Relaxed structures: NiTa2O6

In NiTa2O6, one Ta atom in 8 was replaced by Ca, Mn or Te. All runs used one cell of 36 atoms, in which the atoms and the lattice relaxed.

Ca substituting for Ta in NiTa2O6 (P42/mnm), 1 in 8, spin-polarized, relaxed in r2SCAN:
36
Lattice="-4.6671 4.6671 0 -4.7562 -4.7562 0 4.7116 0.0446 9.1198" pbc="T T T"
O -3.282 -3.282 0.023
O -1.474 -1.474 0.023
O -0.977 0.977 1.23
O -3.69 3.69 1.23
O -3.795 -0.961 1.521
O -5.628 0.872 1.521
Ta -2.334 2.334 1.504
Ta -2.378 -2.378 1.607
O -6.131 -1.464 2.961
Ta -4.712 -0.045 3.001
Ca 0 0 2.961
O -3.292 1.375 2.961
O -3.211 -3.211 3.121
O -1.546 -1.546 3.121
Ni -2.378 -2.378 4.573
O -3.825 -0.931 4.562
O -5.598 0.842 4.562
Ni -2.334 2.334 4.661
O 0.989 -0.989 4.781
O -0.989 0.989 4.781
Ta 0 0 6.019
O -1.466 -1.466 6.073
Ta -4.712 -0.045 6.077
O 1.466 1.466 6.073
O -3.305 1.362 6.191
O -1.362 3.305 6.191
O -0.949 -3.808 7.605
Ta -2.378 -2.378 7.614
O -3.808 -0.949 7.605
O 0.915 -0.915 7.622
O -0.915 0.915 7.622
Ta -2.334 2.334 7.653
O -1.456 -1.456 9.033
O 1.456 1.456 9.033
Ni -4.712 -0.045 9.062
Ni 0 0 9.097

Ca substituting for Ta in NiTa2O6 (P42/mnm), 1 in 8, spin-polarized, relaxed in PBEsol:
36
Lattice="-4.6564 4.6564 0 -4.7474 -4.7474 0 4.7019 0.0455 9.0739" pbc="T T T"
O -3.284 -3.284 0.022
O -1.464 -1.464 0.022
O -0.976 0.976 1.222
O -3.68 3.68 1.222
O -3.791 -0.956 1.497
O -5.613 0.865 1.497
Ta -2.328 2.328 1.505
Ta -2.374 -2.374 1.591
Ca 0 0 2.943
O -6.119 -1.462 2.96
Ta -4.702 -0.045 2.984
O -3.285 1.371 2.96
O -3.204 -3.204 3.11
O -1.543 -1.543 3.11
O -3.809 -0.938 4.537
O -5.595 0.847 4.537
Ni -2.374 -2.374 4.555
Ni -2.328 2.328 4.634
O 0.994 -0.994 4.757
O -0.994 0.994 4.757
O -1.463 -1.463 6.04
Ta -4.702 -0.045 6.047
Ta 0 0 5.987
O 1.463 1.463 6.04
O -3.295 1.361 6.15
O -1.361 3.295 6.15
O -0.946 -3.801 7.569
Ta -2.374 -2.374 7.578
O -3.801 -0.946 7.569
O 0.908 -0.908 7.599
O -0.908 0.908 7.599
Ta -2.328 2.328 7.602
O -1.445 -1.445 8.99
Ni -4.702 -0.045 9.017
O 1.445 1.445 8.99
Ni 0 0 9.056

Mn substituting for Ta in NiTa2O6 (P42/mnm), 1 in 8, spin-polarized, relaxed in r2SCAN:
36
Lattice="-4.6779 4.6779 0 -4.6905 -4.6905 0 4.6842 0.0063 9.0165" pbc="T T T"
O -3.25 -3.25 0.015
O -6.13 -1.452 0.002
O -1.441 -1.441 0.015
O -3.239 1.439 0.002
Ni 0 0 0.088
O -3.75 -0.94 1.518
O -5.618 0.928 1.518
Ta -2.345 -2.345 1.599
O -0.923 0.923 1.619
Ta -2.339 2.339 1.551
O -3.755 3.755 1.619
O -3.315 -3.315 2.972
O -6.076 -1.398 2.964
O -1.376 -1.376 2.972
Ta -4.684 -0.006 2.984
Mn 0 0 2.986
O -3.293 1.385 2.964
O 0.894 -0.894 4.444
O -0.894 0.894 4.444
Ni -2.345 -2.345 4.489
O -3.784 -0.907 4.508
O -5.585 0.894 4.508
Ni -2.339 2.339 4.494
Ta 0 0 5.909
O -1.413 -1.413 6.025
Ta -4.684 -0.006 6.041
O 1.413 1.413 6.025
O -3.284 1.394 6.059
O -1.394 3.284 6.059
O 0.934 -0.934 7.44
O -0.934 0.934 7.44
O -0.946 -3.745 7.489
Ta -2.345 -2.345 7.504
O -3.745 -0.946 7.489
Ta -2.339 2.339 7.533
Ni 0 0 8.978

Mn substituting for Ta in NiTa2O6 (P42/mnm), 1 in 8, spin-polarized, relaxed in PBEsol:
36
Lattice="-4.6696 4.6696 0 -4.679 -4.679 0 4.6743 0.0047 8.9431" pbc="T T T"
O -3.257 -3.257 0.021
O -6.108 -1.438 0.003
O -1.422 -1.422 0.021
O -3.241 1.429 0.003
Ni 0 0 0.083
O -3.741 -0.939 1.494
O -5.608 0.929 1.494
Ta -2.335 2.335 1.539
Ta -2.34 -2.34 1.607
O -0.915 0.915 1.6
O -3.755 3.755 1.6
Ta -4.674 -0.005 2.949
O -3.312 -3.312 2.962
O -6.063 -1.394 2.952
O -1.368 -1.368 2.962
Mn 0 0 2.962
O -3.285 1.384 2.952
Ni -2.34 -2.34 4.442
O 0.901 -0.901 4.4
O -0.901 0.901 4.4
O -3.767 -0.912 4.473
O -5.582 0.903 4.473
Ni -2.335 2.335 4.455
Ta 0 0 5.86
O -1.414 -1.414 5.956
Ta -4.674 -0.005 5.991
O -3.275 1.394 6
O 1.414 1.414 5.956
O -1.394 3.275 6
O -0.94 -3.739 7.45
Ta -2.34 -2.34 7.44
O -3.739 -0.94 7.45
O 0.93 -0.93 7.382
O -0.93 0.93 7.382
Ta -2.335 2.335 7.47
Ni 0 0 8.906

Te substituting for Ta in NiTa2O6 (P42/mnm), 1 in 8, spin-polarized, relaxed in r2SCAN:
36
Lattice="-4.7213 4.7213 0 -4.7282 -4.7282 0 4.7247 0.0035 9.1506" pbc="T T T"
O -6.187 -1.466 0.001
Ni -4.725 -0.003 0.011
O -3.262 1.459 0.001
Ta -2.364 -2.364 1.503
O -0.947 0.947 1.512
Ta -2.361 2.361 1.534
O -3.774 3.774 1.512
O -3.77 -0.958 1.594
O -5.679 0.951 1.594
O -3.294 -3.294 3.013
O -6.135 -1.414 2.973
O -1.434 -1.434 3.013
Ta -4.725 -0.003 3.029
Te 0 0 3.026
O -3.314 1.407 2.973
Ni -2.364 -2.364 4.595
O -3.827 -0.901 4.573
O 0.916 -0.916 4.629
O -5.623 0.894 4.573
O -0.916 0.916 4.629
Ni -2.361 2.361 4.575
Ta -4.725 -0.003 6.107
Ta 0 0 6.15
O -1.406 -1.406 6.187
O -3.318 1.404 6.173
O 1.406 1.406 6.187
O -1.404 3.318 6.173
O -0.96 -3.769 7.544
O -3.769 -0.96 7.544
Ta -2.364 -2.364 7.61
O 0.958 -0.958 7.588
O -0.958 0.958 7.588
Ta -2.361 2.361 7.594
O 1.459 -3.263 9.149
O 3.263 -1.459 9.149
Ni -4.725 -0.003 9.107

Te substituting for Ta in NiTa2O6 (P42/mnm), 1 in 8, spin-polarized, relaxed in PBEsol:
36
Lattice="-4.7199 4.7199 0 -4.7278 -4.7278 0 4.7239 0.0039 9.0703" pbc="T T T"
O -3.273 -3.273 0
O -1.454 -1.454 0
Ni -4.724 -0.004 0.011
Ta -2.364 -2.364 1.49
O -0.946 0.946 1.469
Ta -2.36 2.36 1.524
O -3.774 3.774 1.469
O -3.77 -0.958 1.565
O -5.678 0.95 1.565
O -3.286 -3.286 3.011
O -6.135 -1.415 2.96
O -1.441 -1.441 3.011
Ta -4.724 -0.004 2.998
Te 0 0 3.002
O -3.313 1.407 2.96
O -3.819 -0.909 4.532
O -5.629 0.901 4.532
Ni -2.36 2.36 4.541
Ni -2.364 -2.364 4.557
O 0.926 -0.926 4.593
O -0.926 0.926 4.593
O -1.404 -1.404 6.12
Ta -4.724 -0.004 6.055
Ta 0 0 6.108
O -3.317 1.403 6.106
O 1.404 1.404 6.12
O -1.403 3.317 6.106
O -0.96 -3.768 7.489
Ta -2.364 -2.364 7.541
O -3.768 -0.96 7.489
O 0.958 -0.958 7.536
O -0.958 0.958 7.536
Ta -2.36 2.36 7.522
Ni -4.724 -0.004 9.018
O -1.454 -1.454 9.069
O 1.454 1.454 9.069
